Computed properties of Ba3Pb2Si2 (Immm)

This crystal was modelled from Ba3Ge2Si2 (Immm) by replacing Ge by Pb.

The geometry is from r2SCAN (VASP, 520 eV cutoff) under symmetry constraints. Single-point runs followed with N12 (VASP). Values from PBEsol (GPAW) and the machine-learned potential PET-OMat-S follow a separate relaxation.

Computing times, on virtual CPUs of a shared Intel Xeon server
Method | k-points | One run
r2SCAN (VASP) | 10×10×10 | not given
r2SCAN (GPAW) | 10×10×10 | 67 min on 8 CPUs
PBEsol (GPAW) | 10×10×10 | 15 min on 8 CPUs
N12 (VASP) | 10×10×10 | not given
PET-OMat-S | n/a | under 1 s on 1 CPU
One run is the wall time to compute the 7-atom cell from scratch, at fixed geometry with those k-points, plus any analysis of its bands, orbitals and charges, which differs between methods.

A machine-learned potential finds that this structure, once disturbed, distorts and gains at least 7 meV per atom. N12 is a nonseparable gradient functional of the Minnesota family, fitted to molecules and solids. The density of states is a broadened average over interpolated bands, and can be 20% or more from the value at the Fermi level itself.

The crystal is orthorhombic (Immm). Its primitive cell in extended XYZ format, in Å:
7
Lattice="-4.6581 0 0 0 5.1921 0 2.329 -2.596 -10.0645" pbc="T T T"
Si -2.329 2.596 -1.191
Si 0 0 -8.874
Pb 0 2.596 -2.757
Pb -2.329 0 -7.308
Ba 0 0 0
Ba 0 2.596 -6.515
Ba -2.329 0 -3.549

Method | Formation energy (eV/atom) | Volume per atom (Å³) | Density of states at E_F (states/eV per atom)
r2SCAN | −0.537 | 34.77 | 0.64
PBEsol | −0.458 | 33.36 | 0.73
PET-OMat-S | −0.406 | 35.85 | n/a
N12 | n/a | n/a | 0.81

It has no band gap in r2SCAN, and the states at the Fermi level are mainly Pb p, Ba d and Si p.

At 0 K, PET-OMat-S finds it unstable, with imaginary vibration at the zone centre (down to 40i cm⁻¹).